Crystal record: Li3Lu2ScPt3Sn3 (Imm2)

This crystal was derived from LiScPtGe (F-43m) by replacing 66.7% of the Sc by Lu in an ordered pattern, then replacing Ge by Sn.

Method
The geometry is from r2SCAN (500 eV cutoff) under symmetry constraints. Values from the hybrid HSE06 and the hybrid PBE0-1/3+SOC follow a separate relaxation.

Computing times, on virtual CPUs of a shared AMD EPYC server
Method | k-points | One run
r2SCAN | 8×8×8 | 2.8 min on 2 CPUs
r2SCAN+SOC | 8×8×8 | 4 min on 6 CPUs
PBE0-1/3+SOC | 4×4×4 | 6.6 min on 16 CPUs
HSE06 | 4×4×4 | 2 min on 4 CPUs
One run is the wall time to compute the 12-atom cell from scratch, at fixed geometry with those k-points, plus any analysis of its bands, orbitals and charges, which differs between methods. Semilocal runs correct the energies, forces and stresses of PBE0-1/3+SOC and HSE06 for a coarse k-mesh, and a single run's time leaves them out.

The PBE0-1/3+SOC k-mesh misses a band edge, which was reached by a step of 0.38 eV along the r2SCAN bands. PBE0-1/3 is a global hybrid on PBE, with a third of exact exchange in place of PBE0's quarter. PBE0-1/3 typically makes a semiconductor's gap 1.1 eV too wide. The HSE06 k-mesh is coarse, which can put its gap about 0.05 eV off.

Structure
The crystal is orthorhombic (Imm2). Its primitive cell in fractional coordinates:
a, b, c = 4.645, 6.571, 8.046 Å; α, β, γ = 65.9°, 106.78°, 90°
Li 0 0.9881 0
Li 0.3366 0.6697 0.6732
Li 0.6634 0.3429 0.3268
Sc 0.5 0.7508 0
Lu 0.8341 0.4156 0.6682
Lu 0.1659 0.0838 0.3318
Sn 0.5 0.2509 0
Sn 0.8325 0.9169 0.6651
Sn 0.1675 0.582 0.3349
Pt 0 0.5083 0
Pt 0.3359 0.1596 0.6718
Pt 0.6641 0.8314 0.3282

Properties
Method | Band gap (eV) | Formation energy (eV/atom) | Volume per atom (Å³) | Highest TO phonon at Γ (cm⁻¹)
r2SCAN | 0.87 | −0.992 | 17.72 | 366
HSE06 | 1.02 | −1.057 | 17.71 | n/a
PBE0-1/3+SOC | 1.93 | n/a | 17.52 | n/a

In r2SCAN the gap is nearly direct; the valence edge is mainly Lu d and Sc d.

Stability
At 0 K, r2SCAN finds no imaginary vibration at the zone centre.